Relaxed structures: NbW3S8

Biaxial strain was applied to NbW3S8 in the (010) plane. Positive strain is tensile. Indices refer to the conventional cell of the ordered crystal (Pmm2). On the hexagonal axes of the simpler crystal in which Nb and W aren't told apart, (010) is of the type {0001}. The atoms and the rest of the lattice relaxed, so that the only stress is the imposed one.

NbW3S8 (Pmm2), -1% biaxial strain in the (010) plane, relaxed in PBE+D3(BJ) (VASP):
{"group": "Pmm2", "cell": {"a": 3.157, "b": 12.013, "c": 5.477}, "sites": [["Nb", "1d", 0.5, 0.5, 0.8295], ["S", "2g", 0, 0.1307, 0.3334], ["S", "2g", 0, 0.3662, 0.6626], ["S", "2h", 0.5, 0.1307, 0.8333], ["S", "2h", 0.5, 0.3692, 0.1707], ["W", "1a", 0, 0, 0.6666], ["W", "1b", 0, 0.5, 0.3373], ["W", "1c", 0.5, 0, 0.1666]]}

NbW3S8 (Pmm2), -0.5% biaxial strain in the (010) plane, relaxed in PBE+D3(BJ) (VASP):
{"group": "Pmm2", "cell": {"a": 3.173, "b": 11.996, "c": 5.505}, "sites": [["Nb", "1d", 0.5, 0.5, 0.8294], ["S", "2g", 0, 0.1305, 0.3334], ["S", "2g", 0, 0.3665, 0.6625], ["S", "2h", 0.5, 0.1304, 0.8333], ["S", "2h", 0.5, 0.3695, 0.1709], ["W", "1a", 0, 0, 0.6666], ["W", "1b", 0, 0.5, 0.3373], ["W", "1c", 0.5, 0, 0.1666]]}

NbW3S8 (Pmm2), +0.5% biaxial strain in the (010) plane, relaxed in PBE+D3(BJ) (VASP):
{"group": "Pmm2", "cell": {"a": 3.205, "b": 11.964, "c": 5.56}, "sites": [["Nb", "1d", 0.5, 0.5, 0.8292], ["S", "2g", 0, 0.1299, 0.3335], ["S", "2g", 0, 0.3672, 0.6621], ["S", "2h", 0.5, 0.1298, 0.8334], ["S", "2h", 0.5, 0.3702, 0.1711], ["W", "1a", 0, 0, 0.6667], ["W", "1b", 0, 0.5, 0.3372], ["W", "1c", 0.5, 0, 0.1667]]}

NbW3S8 (Pmm2), +1% biaxial strain in the (010) plane, relaxed in PBE+D3(BJ) (VASP):
{"group": "Pmm2", "cell": {"a": 3.221, "b": 11.949, "c": 5.588}, "sites": [["Nb", "1d", 0.5, 0.5, 0.8291], ["S", "2g", 0, 0.1296, 0.3335], ["S", "2g", 0, 0.3676, 0.6619], ["S", "2h", 0.5, 0.1295, 0.8335], ["S", "2h", 0.5, 0.3705, 0.1712], ["W", "1a", 0, 0, 0.6667], ["W", "1b", 0, 0.5, 0.3371], ["W", "1c", 0.5, 0, 0.1667]]}

NbW3S8 (Pmm2), +1% biaxial strain in the (010) plane, other dimensions held, relaxed in PBE+D3(BJ) (VASP):
{"group": "Pmm2", "cell": {"a": 3.221, "b": 11.977, "c": 5.588}, "sites": [["Nb", "1d", 0.5, 0.5, 0.8291], ["S", "2g", 0, 0.1293, 0.3335], ["S", "2g", 0, 0.3678, 0.662], ["S", "2h", 0.5, 0.1293, 0.8335], ["S", "2h", 0.5, 0.3707, 0.1712], ["W", "1a", 0, 0, 0.6667], ["W", "1b", 0, 0.5, 0.3371], ["W", "1c", 0.5, 0, 0.1667]]}
